Crystal record: Ni3TeP3Cl3 (R3)

The starting structure is that of Ni3TeO6 (R3), with O replaced by equal parts of P and Cl in one ordered arrangement.

How was it computed?
PBE+D3(BJ): plane-wave DFT (VASP), gave the structure

Computing times, on virtual CPUs of a shared server
Method | k-points | One run
PBE+D3(BJ) (VASP) | 7×7×7 | 3.5 min on 4 CPUs
One run is the wall time to compute the 10-atom cell from scratch, at fixed geometry with those k-points, plus any analysis of its bands, orbitals and charges, which differs between methods.

The density of states is a broadened average over interpolated bands, and can be 20% or more from the value at the Fermi level itself. The properties listed below are for a state with no moment on Ni. The formation energy's elemental references include orthorhombic P.

What does the calculation predict?
Method | Formation energy (eV/atom) | Volume per atom (Å³) | Density of states at E_F (states/eV per atom)
PBE+D3(BJ) | −0.221 | 19.63 | 0.65

It has no band gap in PBE+D3(BJ).

Where are the atoms?
The crystal is trigonal (R3). Its primitive cell in extended XYZ format, in Å:
10
Lattice="2.9093 1.6797 6.6956 -2.9093 1.6797 6.6956 0 -3.3594 6.6956" pbc="T T T"
P 1.823 -0.039 8
P -0.946 -1.559 8
P -0.878 1.599 8
Cl 0.875 1.724 10.611
Cl -1.93 -0.104 10.611
Cl 1.055 -1.619 10.611
Ni 0 0 0.699
Ni 0 0 15.765
Ni 0 0 9.346
Te 0 0 6.104